Relaxed structures: Co7PdNi2

The amount of Au in Co7PdNi2 was varied, by putting it in place of one Ni atom (site 1 of 2) in cells of 40 and 20 atoms. In each cell the atoms and the lattice relaxed.

Co7PdNi2 (P3m1), spin-polarized, relaxed in HSE06:
{"group": "P3m1", "cell": {"a": 2.612, "c": 20.581}, "sites": [["Co", "1b", "1/3", "2/3", 0.0498], ["Co", "1b", "1/3", "2/3", 0.2487], ["Co", "1b", "1/3", "2/3", 0.4477], ["Co", "1b", "1/3", "2/3", 0.852], ["Co", "1c", "2/3", "1/3", 0.5423], ["Co", "1c", "2/3", "1/3", 0.7574], ["Co", "1c", "2/3", "1/3", 0.9549], ["Ni", "1c", "2/3", "1/3", 0.148], ["Ni", "1c", "2/3", "1/3", 0.3494], ["Pd", "1b", "1/3", "2/3", 0.6498]]}

Au substituting for Ni (site 1 of 2) in Co7PdNi2 (P3m1), 12.5% Au, spin-polarized, relaxed in r2SCAN:
{"group": "P3m1", "cell": {"a": 5.061, "c": 20.496}, "sites": [["Au", "1a", 0, 0, 0.1496], ["Co", "1a", 0, 0, 0.5412], ["Co", "1a", 0, 0, 0.7584], ["Co", "1a", 0, 0, 0.9529], ["Co", "1b", "1/3", "2/3", 0.0494], ["Co", "1b", "1/3", "2/3", 0.25], ["Co", "1b", "1/3", "2/3", 0.4472], ["Co", "1b", "1/3", "2/3", 0.8524], ["Co", "3d", 0.0016, 0.5008, 0.953], ["Co", "3d", 0.3334, 0.1667, 0.4471], ["Co", "3d", 0.3335, 0.1668, 0.8526], ["Co", "3d", 0.3401, 0.1701, 0.0466], ["Co", "3d", 0.342, 0.171, 0.2526], ["Co", "3d", 0.5, 0, 0.5412], ["Co", "3d", 0.5, 0.0001, 0.7583], ["Ni", "1a", 0, 0, 0.3487], ["Ni", "3d", 0.001, 0.5005, 0.3491], ["Ni", "3d", 0.5007, 0.0015, 0.1498], ["Pd", "1b", "1/3", "2/3", 0.6499], ["Pd", "3d", 0.3333, 0.1667, 0.6499]]}

Au substituting for Ni (site 1 of 2) in Co7PdNi2 (P3m1), 12.5% Au, spin-polarized, relaxed in PBEsol:
{"group": "P3m1", "cell": {"a": 5.035, "c": 20.222}, "sites": [["Au", "1a", 0, 0, 0.1497], ["Co", "1a", 0, 0, 0.541], ["Co", "1a", 0, 0, 0.7589], ["Co", "1a", 0, 0, 0.9521], ["Co", "1b", "1/3", "2/3", 0.0497], ["Co", "1b", "1/3", "2/3", 0.2495], ["Co", "1b", "1/3", "2/3", 0.4467], ["Co", "1b", "1/3", "2/3", 0.8535], ["Co", "3d", 0.0015, 0.5007, 0.9521], ["Co", "3d", 0.3334, 0.1667, 0.4466], ["Co", "3d", 0.3336, 0.1668, 0.8538], ["Co", "3d", 0.3406, 0.1703, 0.0467], ["Co", "3d", 0.3426, 0.1713, 0.2524], ["Co", "3d", 0.5001, 0.0001, 0.7588], ["Co", "3d", 0.5001, 0.0002, 0.5411], ["Ni", "1a", 0, 0, 0.3484], ["Ni", "3d", 0.0014, 0.5007, 0.3488], ["Ni", "3d", 0.5005, 0.0011, 0.1497], ["Pd", "1b", "1/3", "2/3", 0.65], ["Pd", "3d", 0.3333, 0.1667, 0.6501]]}

Au substituting for Ni (site 1 of 2) in Co7PdNi2 (P3m1), 25% Au, spin-polarized, relaxed in r2SCAN:
20
Lattice="2.5547 0 0 -1.2774 2.2125 0 0 0 41.1294" pbc="T T T"
Co 0 1.475 0.695
Au 1.277 0.737 3.075
Co 0 1.475 5.458
Ni 1.277 0.737 7.433
Co 0 1.475 9.434
Co 1.277 0.737 11.35
Pd 0 1.475 13.563
Co 1.277 0.737 15.772
Co 0 1.475 17.689
Co 1.277 0.737 19.731
Co 0 1.475 21.657
Ni 1.277 0.737 23.649
Co 0 1.475 25.626
Ni 1.277 0.737 27.6
Co 0 1.475 29.602
Co 1.277 0.737 31.518
Pd 0 1.475 33.731
Co 1.277 0.737 35.939
Co 0 1.475 37.856
Co 1.277 0.737 39.913

Au substituting for Ni (site 1 of 2) in Co7PdNi2 (P3m1), 25% Au, spin-polarized, relaxed in PBEsol:
20
Lattice="2.5424 0 0 -1.2712 2.2018 0 0 0 40.5556" pbc="T T T"
Co 0 1.468 0.693
Au 1.271 0.734 3.038
Co 0 1.468 5.378
Ni 1.271 0.734 7.303
Co 0 1.468 9.275
Co 1.271 0.734 11.175
Pd 0 1.468 13.364
Co 1.271 0.734 15.547
Co 0 1.468 17.457
Co 1.271 0.734 19.432
Co 0 1.468 21.356
Ni 1.271 0.734 23.314
Co 0 1.468 25.266
Ni 1.271 0.734 27.22
Co 0 1.468 29.189
Co 1.271 0.734 31.088
Pd 0 1.468 33.276
Co 1.271 0.734 35.461
Co 0 1.468 37.367
Co 1.271 0.734 39.355

Au substituting for Ni (site 1 of 2) in Co7PdNi2 (P3m1), 25% Au, spin-polarized, relaxed in HSE06:
20
Lattice="2.6939 0 0 -1.347 2.333 0 0 0 40.8517" pbc="T T T"
Co 0 1.555 0.731
Au 1.347 0.778 3.068
Co 0 1.555 5.396
Ni 1.347 0.778 7.343
Co 0 1.555 9.354
Co 1.347 0.778 11.271
Pd 0 1.555 13.433
Co 1.347 0.778 15.591
Co 0 1.555 17.509
Co 1.347 0.778 19.592
Co 0 1.555 21.503
Ni 1.347 0.778 23.505
Co 0 1.555 25.473
Ni 1.347 0.778 27.468
Co 0 1.555 29.438
Co 1.347 0.778 31.358
Pd 0 1.555 33.518
Co 1.347 0.778 35.68
Co 0 1.555 37.593
Co 1.347 0.778 39.689
